Relaxed structures: Zr3Rh2AuAl3

Films of Zr3Rh2AuAl3 with (10-10) faces were cut to different thicknesses. Each has the bulk's composition, and bare surfaces. Indices refer to the conventional cell of the ordered crystal (P-62m). The in-plane lattice was held at the bulk's, and all atoms relaxed.

The (10-10) surface of Zr3Rh2AuAl3 (P-62m), 6.3 Å film, relaxed in r2SCAN:
9
Lattice="7.2644 0 0 0 3.4773 0 0 0 18.0344" pbc="T T F"
Zr 2.048 0 6.637
Rh 0.04 1.739 7.1
Al 4.619 1.739 7.088
Au 3.7 0 9.017
Zr 6.565 0 9.017
Al 1.745 1.739 9.017
Rh 0.04 1.739 10.935
Al 4.619 1.739 10.946
Zr 2.048 0 11.397

The (10-10) surface of Zr3Rh2AuAl3 (P-62m), 6.3 Å film, relaxed in PBEsol:
9
Lattice="7.2203 0 0 0 3.4547 0 0 0 18.0344" pbc="T T F"
Zr 2.023 0 6.655
Rh 0.037 1.727 7.106
Al 4.603 1.727 7.078
Au 3.681 0 9.017
Zr 6.53 0 9.017
Al 1.732 1.727 9.017
Rh 0.037 1.727 10.928
Al 4.603 1.727 10.956
Zr 2.023 0 11.379

The (10-10) surface of Zr3Rh2AuAl3 (P-62m), 12.5 Å film, relaxed in r2SCAN:
18
Lattice="7.2644 0 0 0 3.4773 0 0 0 24.2866" pbc="T T F"
Zr 2.015 0 6.635
Rh 0.055 1.739 7.08
Al 4.631 1.739 7.056
Au 3.677 0 8.967
Zr 6.566 0 8.987
Al 1.715 1.739 9.053
Al 4.598 1.739 10.697
Rh 7.263 1.739 11.067
Zr 2.171 0 11.549
Zr 5.803 0 12.738
Rh 3.631 1.739 13.22
Al 0.965 1.739 13.589
Al 5.348 1.739 15.234
Au 0.044 0 15.32
Zr 2.934 0 15.3
Al 0.999 1.739 17.231
Rh 3.687 1.739 17.206
Zr 5.647 0 17.651

The (10-10) surface of Zr3Rh2AuAl3 (P-62m), 12.5 Å film, relaxed in PBEsol:
18
Lattice="7.2203 0 0 0 3.4547 0 0 0 24.2866" pbc="T T F"
Zr 1.987 0 6.668
Rh 0.045 1.727 7.109
Al 4.614 1.727 7.068
Au 3.654 0 8.978
Zr 6.526 0 9.006
Al 1.698 1.727 9.074
Al 4.578 1.727 10.712
Rh 0.002 1.727 11.08
Zr 2.166 0 11.549
Zr 5.776 0 12.738
Rh 3.612 1.727 13.207
Al 0.968 1.727 13.575
Al 5.308 1.727 15.213
Au 0.044 0 15.308
Zr 2.915 0 15.28
Al 1.004 1.727 17.218
Rh 3.656 1.727 17.178
Zr 5.598 0 17.619

The (10-10) surface of Zr3Rh2AuAl3 (P-62m), 18.8 Å film, relaxed in r2SCAN:
27
Lattice="7.2644 0 0 0 3.4773 0 0 0 30.5388" pbc="T T F"
Zr 2.013 0 6.614
Al 4.631 1.739 7.041
Rh 0.052 1.739 7.058
Au 3.674 0 8.945
Zr 6.568 0 8.968
Al 1.712 1.739 9.033
Al 4.608 1.739 10.669
Rh 0.001 1.739 11.06
Zr 2.184 0 11.523
Zr 5.788 0 12.719
Rh 3.628 1.739 13.179
Al 0.969 1.739 13.567
Au 0.003 0 15.269
Zr 2.936 0 15.269
Al 5.311 1.739 15.269
Al 0.969 1.739 16.972
Rh 3.628 1.739 17.36
Zr 5.788 0 17.819
Zr 2.184 0 19.015
Rh 0.001 1.739 19.479
Al 4.608 1.739 19.87
Al 1.712 1.739 21.506
Au 3.674 0 21.593
Zr 6.568 0 21.571
Rh 0.052 1.739 23.48
Al 4.631 1.739 23.498
Zr 2.013 0 23.925

The (10-10) surface of Zr3Rh2AuAl3 (P-62m), 18.8 Å film, relaxed in PBEsol:
27
Lattice="7.2203 0 0 0 3.4547 0 0 0 30.5388" pbc="T T F"
Zr 1.985 0 6.664
Rh 0.042 1.727 7.106
Al 4.611 1.727 7.07
Au 3.652 0 8.977
Zr 6.526 0 9.006
Al 1.694 1.727 9.072
Al 4.587 1.727 10.703
Rh 0.004 1.727 11.09
Zr 2.178 0 11.54
Zr 5.758 0 12.739
Rh 3.608 1.727 13.191
Al 0.971 1.727 13.569
Au 0.006 0 15.269
Zr 2.916 0 15.269
Al 5.272 1.727 15.269
Al 0.971 1.727 16.97
Rh 3.608 1.727 17.348
Zr 5.758 0 17.8
Zr 2.178 0 18.998
Rh 0.004 1.727 19.449
Al 4.587 1.727 19.835
Zr 6.526 0 21.533
Al 1.694 1.727 21.467
Au 3.652 0 21.562
Rh 0.042 1.727 23.433
Al 4.611 1.727 23.469
Zr 1.985 0 23.874
